Relaxed structures: Ge4Si3C

Biaxial strain was applied to Ge4Si3C in the (100) plane. Positive strain is tensile. Indices refer to the conventional cell of the ordered crystal (Pm). The atoms and the rest of the lattice relaxed, so that the only stress is the imposed one.

Ge4Si3C (Pm), relaxed in r2SCAN (our DFT code):
{"group": "Pm", "cell": {"a": 6.497, "b": 3.731, "c": 6.526, "beta": 109.34}, "sites": [["C", "1b", 0.9945, 0.5, 0.4948], ["Ge", "1a", 0.4991, 0, 0.4924], ["Ge", "1a", 0.6274, 0, 0.8732], ["Ge", "1b", 0.108, 0.5, 0.8405], ["Ge", "1b", 0.5003, 0.5, 0.0105], ["Si", "1a", 0.0003, 0, 0.0039], ["Si", "1a", 0.0999, 0, 0.3925], ["Si", "1b", 0.6705, 0.5, 0.3922]]}

Ge4Si3C (Pm), relaxed in PBEsol (our DFT code):
{"group": "Pm", "cell": {"a": 6.478, "b": 3.715, "c": 6.507, "beta": 109.01}, "sites": [["C", "1b", 0.9959, 0.5, 0.4948], ["Ge", "1a", 0.4956, 0, 0.4888], ["Ge", "1a", 0.6288, 0, 0.8707], ["Ge", "1b", 0.1075, 0.5, 0.8383], ["Ge", "1b", 0.4999, 0.5, 0.0121], ["Si", "1a", 0.0024, 0, 0.007], ["Si", "1a", 0.0962, 0, 0.3951], ["Si", "1b", 0.6737, 0.5, 0.3931]]}

Ge4Si3C (Pm), relaxed in SG4 (VASP):
{"group": "Pm", "cell": {"a": 6.451, "b": 3.698, "c": 6.482, "beta": 108.83}, "sites": [["C", "1b", 0.9969, 0.5, 0.4952], ["Ge", "1a", 0.494, 0, 0.4868], ["Ge", "1a", 0.629, 0, 0.8693], ["Ge", "1b", 0.1073, 0.5, 0.8377], ["Ge", "1b", 0.4997, 0.5, 0.013], ["Si", "1a", 0.0031, 0, 0.0085], ["Si", "1a", 0.0949, 0, 0.396], ["Si", "1b", 0.6752, 0.5, 0.3935]]}

Ge4Si3C (Pm), relaxed in HSE12 (our DFT code):
{"group": "Pm", "cell": {"a": 6.49, "b": 3.719, "c": 6.517, "beta": 109.43}, "sites": [["C", "1b", 0.9952, 0.5, 0.4952], ["Ge", "1a", 0.5001, 0, 0.4934], ["Ge", "1a", 0.6269, 0, 0.8738], ["Ge", "1b", 0.1073, 0.5, 0.8392], ["Ge", "1b", 0.4997, 0.5, 0.0108], ["Si", "1a", 0.1003, 0, 0.3922], ["Si", "1a", 0.9994, 0, 0.003], ["Si", "1b", 0.6712, 0.5, 0.3924]]}

Ge4Si3C (Pm), relaxed in HSE06 (our DFT code):
{"group": "Pm", "cell": {"a": 6.502, "b": 3.723, "c": 6.529, "beta": 109.4}, "sites": [["C", "1b", 0.9951, 0.5, 0.495], ["Ge", "1a", 0.4994, 0, 0.4927], ["Ge", "1a", 0.6274, 0, 0.8732], ["Ge", "1b", 0.1074, 0.5, 0.8391], ["Ge", "1b", 0.4996, 0.5, 0.0112], ["Si", "1a", 0.0995, 0, 0.3926], ["Si", "1a", 0.9998, 0, 0.0038], ["Si", "1b", 0.6717, 0.5, 0.3925]]}

Ge4Si3C (Pm), -1.2% biaxial strain in the (100) plane, relaxed in r2SCAN (our DFT code):
{"group": "Pm", "cell": {"a": 6.446, "b": 3.687, "c": 6.516, "beta": 108.99}, "sites": [["C", "1b", 0.4944, 0.5, 0.9948], ["Ge", "1a", 0.4908, 0, 0.4969], ["Ge", "1a", 0.873, 0, 0.6292], ["Ge", "1b", 0.0108, 0.5, 0.4989], ["Ge", "1b", 0.8408, 0.5, 0.1095], ["Si", "1a", 0.0042, 0, 0.9993], ["Si", "1a", 0.3932, 0, 0.0994], ["Si", "1b", 0.3928, 0.5, 0.672]]}

Ge4Si3C (Pm), -1.2% biaxial strain in the (100) plane, relaxed in PBEsol (our DFT code):
{"group": "Pm", "cell": {"a": 6.429, "b": 3.671, "c": 6.506, "beta": 108.64}, "sites": [["C", "1b", 0.4948, 0.5, 0.9958], ["Ge", "1a", 0.4864, 0, 0.4927], ["Ge", "1a", 0.8701, 0, 0.6309], ["Ge", "1b", 0.0121, 0.5, 0.4986], ["Ge", "1b", 0.8393, 0.5, 0.1097], ["Si", "1a", 0.0076, 0, 0.0013], ["Si", "1a", 0.3959, 0, 0.0957], ["Si", "1b", 0.3937, 0.5, 0.6753]]}

Ge4Si3C (Pm), -1.2% biaxial strain in the (100) plane, relaxed in SG4 (VASP):
{"group": "Pm", "cell": {"a": 6.404, "b": 3.654, "c": 6.485, "beta": 108.44}, "sites": [["C", "1b", 0.4955, 0.5, 0.9969], ["Ge", "1a", 0.484, 0, 0.491], ["Ge", "1a", 0.8685, 0, 0.6311], ["Ge", "1b", 0.0132, 0.5, 0.4982], ["Ge", "1b", 0.8389, 0.5, 0.1095], ["Si", "1a", 0.0089, 0, 0.0014], ["Si", "1a", 0.3968, 0, 0.0945], ["Si", "1b", 0.3943, 0.5, 0.6774]]}

Ge4Si3C (Pm), -1.2% biaxial strain in the (100) plane, relaxed in HSE12 (our DFT code):
{"group": "Pm", "cell": {"a": 6.438, "b": 3.675, "c": 6.506, "beta": 109.09}, "sites": [["C", "1b", 0.4948, 0.5, 0.9956], ["Ge", "1a", 0.4916, 0, 0.4978], ["Ge", "1a", 0.8734, 0, 0.6285], ["Ge", "1b", 0.0112, 0.5, 0.4984], ["Ge", "1b", 0.8394, 0.5, 0.1087], ["Si", "1a", 0.0036, 0, 0.9987], ["Si", "1a", 0.3931, 0, 0.0998], ["Si", "1b", 0.393, 0.5, 0.6726]]}

Ge4Si3C (Pm), -1.2% biaxial strain in the (100) plane, relaxed in HSE06 (our DFT code):
{"group": "Pm", "cell": {"a": 6.45, "b": 3.678, "c": 6.518, "beta": 109.04}, "sites": [["C", "1b", 0.4947, 0.5, 0.9954], ["Ge", "1a", 0.491, 0, 0.4972], ["Ge", "1a", 0.8729, 0, 0.629], ["Ge", "1b", 0.0115, 0.5, 0.4984], ["Ge", "1b", 0.8393, 0.5, 0.1089], ["Si", "1a", 0.0043, 0, 0.999], ["Si", "1a", 0.3934, 0, 0.0991], ["Si", "1b", 0.393, 0.5, 0.673]]}

Ge4Si3C (Pm), -2.4% biaxial strain in the (100) plane, relaxed in r2SCAN (our DFT code):
{"group": "Pm", "cell": {"a": 6.368, "b": 3.642, "c": 6.533, "beta": 108.57}, "sites": [["C", "1b", 0.4942, 0.5, 0.9949], ["Ge", "1a", 0.4887, 0, 0.4941], ["Ge", "1a", 0.8724, 0, 0.6312], ["Ge", "1b", 0.0112, 0.5, 0.4978], ["Ge", "1b", 0.8411, 0.5, 0.1112], ["Si", "1a", 0.005, 0, 0.9988], ["Si", "1a", 0.3942, 0, 0.0986], ["Si", "1b", 0.3932, 0.5, 0.6734]]}

Ge4Si3C (Pm), -2.4% biaxial strain in the (100) plane, relaxed in PBEsol (our DFT code):
{"group": "Pm", "cell": {"a": 6.351, "b": 3.627, "c": 6.538, "beta": 108.23}, "sites": [["C", "1b", 0.4951, 0.5, 0.996], ["Ge", "1a", 0.4832, 0, 0.4897], ["Ge", "1a", 0.869, 0, 0.6327], ["Ge", "1b", 0.0127, 0.5, 0.4972], ["Ge", "1b", 0.8404, 0.5, 0.1118], ["Si", "1a", 0.008, 0, 0.9997], ["Si", "1a", 0.3967, 0, 0.095], ["Si", "1b", 0.3948, 0.5, 0.6779]]}

Ge4Si3C (Pm), -2.4% biaxial strain in the (100) plane, relaxed in SG4 (VASP):
{"group": "Pm", "cell": {"a": 6.326, "b": 3.61, "c": 6.521, "beta": 107.91}, "sites": [["C", "1b", 0.4955, 0.5, 0.9969], ["Ge", "1a", 0.4809, 0, 0.4877], ["Ge", "1a", 0.8674, 0, 0.6332], ["Ge", "1b", 0.0145, 0.5, 0.4963], ["Ge", "1b", 0.8395, 0.5, 0.1119], ["Si", "1a", 0.0092, 0, 0.9998], ["Si", "1a", 0.3973, 0, 0.094], ["Si", "1b", 0.3958, 0.5, 0.6803]]}

Ge4Si3C (Pm), -2.4% biaxial strain in the (100) plane, relaxed in HSE12 (our DFT code):
{"group": "Pm", "cell": {"a": 6.36, "b": 3.63, "c": 6.521, "beta": 108.67}, "sites": [["C", "1b", 0.4944, 0.5, 0.9958], ["Ge", "1a", 0.4898, 0, 0.4954], ["Ge", "1a", 0.8729, 0, 0.6302], ["Ge", "1b", 0.0118, 0.5, 0.4971], ["Ge", "1b", 0.8395, 0.5, 0.1102], ["Si", "1a", 0.0042, 0, 0.9979], ["Si", "1a", 0.3939, 0, 0.0992], ["Si", "1b", 0.3936, 0.5, 0.6742]]}

Ge4Si3C (Pm), -2.4% biaxial strain in the (100) plane, relaxed in HSE06 (our DFT code):
{"group": "Pm", "cell": {"a": 6.372, "b": 3.634, "c": 6.533, "beta": 108.61}, "sites": [["C", "1b", 0.4941, 0.5, 0.9957], ["Ge", "1a", 0.4896, 0, 0.4951], ["Ge", "1a", 0.8728, 0, 0.6305], ["Ge", "1b", 0.0122, 0.5, 0.4969], ["Ge", "1b", 0.8393, 0.5, 0.1102], ["Si", "1a", 0.0044, 0, 0.9981], ["Si", "1a", 0.3939, 0, 0.0989], ["Si", "1b", 0.3937, 0.5, 0.6746]]}

Ge4Si3C (Pm), -3.6% biaxial strain in the (100) plane, relaxed in r2SCAN (our DFT code):
{"group": "Pm", "cell": {"a": 6.29, "b": 3.597, "c": 6.552, "beta": 108.07}, "sites": [["C", "1b", 0.4942, 0.5, 0.995], ["Ge", "1a", 0.4862, 0, 0.4911], ["Ge", "1a", 0.8714, 0, 0.633], ["Ge", "1b", 0.0119, 0.5, 0.4966], ["Ge", "1b", 0.8414, 0.5, 0.1131], ["Si", "1a", 0.0057, 0, 0.9979], ["Si", "1a", 0.3951, 0, 0.0978], ["Si", "1b", 0.3941, 0.5, 0.6754]]}

Ge4Si3C (Pm), -3.6% biaxial strain in the (100) plane, relaxed in PBEsol (our DFT code):
{"group": "Pm", "cell": {"a": 6.273, "b": 3.582, "c": 6.57, "beta": 107.65}, "sites": [["C", "1b", 0.4954, 0.5, 0.9961], ["Ge", "1a", 0.4797, 0, 0.4863], ["Ge", "1a", 0.8675, 0, 0.6344], ["Ge", "1b", 0.0144, 0.5, 0.4955], ["Ge", "1b", 0.8408, 0.5, 0.1139], ["Si", "1a", 0.0084, 0, 0.9981], ["Si", "1a", 0.3973, 0, 0.0945], ["Si", "1b", 0.3966, 0.5, 0.6811]]}

Ge4Si3C (Pm), -3.6% biaxial strain in the (100) plane, relaxed in SG4 (VASP):
{"group": "Pm", "cell": {"a": 6.248, "b": 3.565, "c": 6.557, "beta": 107.29}, "sites": [["C", "1b", 0.4963, 0.5, 0.9972], ["Ge", "1a", 0.4763, 0, 0.4837], ["Ge", "1a", 0.8648, 0, 0.6344], ["Ge", "1b", 0.0169, 0.5, 0.4951], ["Ge", "1b", 0.8405, 0.5, 0.1148], ["Si", "1a", 0.0091, 0, 0.9974], ["Si", "1a", 0.3976, 0, 0.0931], ["Si", "1b", 0.3984, 0.5, 0.6842]]}

Ge4Si3C (Pm), -3.6% biaxial strain in the (100) plane, relaxed in HSE12 (our DFT code):
{"group": "Pm", "cell": {"a": 6.282, "b": 3.585, "c": 6.537, "beta": 108.2}, "sites": [["C", "1b", 0.494, 0.5, 0.9959], ["Ge", "1a", 0.4882, 0, 0.493], ["Ge", "1a", 0.8725, 0, 0.6318], ["Ge", "1b", 0.0126, 0.5, 0.4957], ["Ge", "1b", 0.8395, 0.5, 0.1119], ["Si", "1a", 0.0044, 0, 0.997], ["Si", "1a", 0.3945, 0, 0.0988], ["Si", "1b", 0.3943, 0.5, 0.6758]]}

Ge4Si3C (Pm), -3.6% biaxial strain in the (100) plane, relaxed in HSE06 (our DFT code):
{"group": "Pm", "cell": {"a": 6.294, "b": 3.589, "c": 6.551, "beta": 108.16}, "sites": [["C", "1b", 0.4939, 0.5, 0.9959], ["Ge", "1a", 0.4877, 0, 0.4926], ["Ge", "1a", 0.8723, 0, 0.632], ["Ge", "1b", 0.013, 0.5, 0.4958], ["Ge", "1b", 0.8396, 0.5, 0.112], ["Si", "1a", 0.0047, 0, 0.997], ["Si", "1a", 0.3944, 0, 0.0985], ["Si", "1b", 0.3945, 0.5, 0.6762]]}

Ge4Si3C (Pm), -3.6% biaxial strain in the (100) plane, other dimensions held, relaxed in r2SCAN (our DFT code):
{"group": "Pm", "cell": {"a": 6.29, "b": 3.597, "c": 6.472, "beta": 108.68}, "sites": [["C", "1b", 0.4947, 0.5, 0.9957], ["Ge", "1a", 0.4854, 0, 0.491], ["Ge", "1a", 0.8707, 0, 0.6317], ["Ge", "1b", 0.0114, 0.5, 0.4978], ["Ge", "1b", 0.8415, 0.5, 0.1122], ["Si", "1a", 0.0066, 0, 0.9997], ["Si", "1a", 0.3957, 0, 0.0975], ["Si", "1b", 0.3939, 0.5, 0.6744]]}

Ge4Si3C (Pm), -3.6% biaxial strain in the (100) plane, other dimensions held, relaxed in PBEsol (our DFT code):
{"group": "Pm", "cell": {"a": 6.273, "b": 3.582, "c": 6.453, "beta": 108.36}, "sites": [["C", "1b", 0.4974, 0.5, 0.9975], ["Ge", "1a", 0.4773, 0, 0.4853], ["Ge", "1a", 0.8646, 0, 0.6324], ["Ge", "1b", 0.0129, 0.5, 0.4987], ["Ge", "1b", 0.8426, 0.5, 0.1134], ["Si", "1a", 0.0106, 0, 0.0004], ["Si", "1a", 0.399, 0, 0.0932], ["Si", "1b", 0.3956, 0.5, 0.6791]]}

Ge4Si3C (Pm), -3.6% biaxial strain in the (100) plane, other dimensions held, relaxed in SG4 (VASP):
{"group": "Pm", "cell": {"a": 6.248, "b": 3.565, "c": 6.428, "beta": 108.22}, "sites": [["C", "1b", 0.5013, 0.5, 0.9992], ["Ge", "1a", 0.4698, 0, 0.4807], ["Ge", "1a", 0.8583, 0, 0.6319], ["Ge", "1b", 0.0138, 0.5, 0.5012], ["Ge", "1b", 0.8454, 0.5, 0.1153], ["Si", "1a", 0.0132, 0, 0.9996], ["Si", "1a", 0.4013, 0, 0.0902], ["Si", "1b", 0.3969, 0.5, 0.682]]}

Ge4Si3C (Pm), -3.6% biaxial strain in the (100) plane, other dimensions held, relaxed in HSE12 (our DFT code):
{"group": "Pm", "cell": {"a": 6.282, "b": 3.585, "c": 6.465, "beta": 108.8}, "sites": [["C", "1b", 0.4946, 0.5, 0.9967], ["Ge", "1a", 0.487, 0, 0.4929], ["Ge", "1a", 0.8717, 0, 0.6305], ["Ge", "1b", 0.0122, 0.5, 0.4968], ["Ge", "1b", 0.8398, 0.5, 0.111], ["Si", "1a", 0.0054, 0, 0.9985], ["Si", "1a", 0.3951, 0, 0.0985], ["Si", "1b", 0.3943, 0.5, 0.6752]]}

Ge4Si3C (Pm), -3.6% biaxial strain in the (100) plane, other dimensions held, relaxed in HSE06 (our DFT code):
{"group": "Pm", "cell": {"a": 6.294, "b": 3.589, "c": 6.477, "beta": 108.77}, "sites": [["C", "1b", 0.4943, 0.5, 0.9966], ["Ge", "1a", 0.4867, 0, 0.4925], ["Ge", "1a", 0.8716, 0, 0.6307], ["Ge", "1b", 0.0126, 0.5, 0.4967], ["Ge", "1b", 0.8397, 0.5, 0.1111], ["Si", "1a", 0.0056, 0, 0.9986], ["Si", "1a", 0.3951, 0, 0.0982], ["Si", "1b", 0.3943, 0.5, 0.6755]]}
